Crystal record: In4GaAs2Sb3 (R3m)

The starting structure is that of InSb (F-43m), with 1/5 of the In replaced by Ga and 2/5 of the Sb replaced by As in one ordered arrangement.

We optimised the atoms and lattice with plane-wave PBEsol in our DFT code, keeping the symmetry. For comparison we relaxed it with the machine-learned potential PET-OMAD-S.

Computing times, on virtual CPUs of a shared Intel Xeon (Granite Rapids) server
Method | k-points | One run
PBEsol (our DFT code) | 8×8×8 | 3.4 min on 4 CPUs
LAK (VASP) | 8×8×8 | not given
HSEsol (our DFT code) | 4×4×4 | 4.5 min on 4 CPUs
PET-OMAD-S | n/a | under 1 s on 1 CPU
One run is the wall time to compute the 10-atom cell from scratch, at fixed geometry with those k-points, plus any analysis of its bands, orbitals and charges, which differs between methods.

The crystal is trigonal, R3m (No. 160, hexagonal axes), with a = 4.430 Å, c = 54.350 Å. Its sites are Ga 3a (0, 0, 0.0013); As 3a (0, 0, 0.4511), 3a (0, 0, 0.8479); In 3a (0, 0, 0.4027), 3a (0, 0, 0.7993), 3a (0, 0, 0.1962), 3a (0, 0, 0.6008); Sb 3a (0, 0, 0.0499), 3a (0, 0, 0.2481), 3a (0, 0, 0.6527). Ga has 4 Sb at 2.64 to 2.69 Å.

Formation energy (eV/atom): PBEsol gives −0.110, PET-OMAD-S gives −0.114
Volume per atom (Å³): PBEsol gives 30.80, PET-OMAD-S gives 30.81
Bulk modulus (GPa): PET-OMAD-S gives 45

It has no band gap in PBEsol.

At 0 K, PET-OMAD-S finds no imaginary vibration in a supercell of 40 atoms.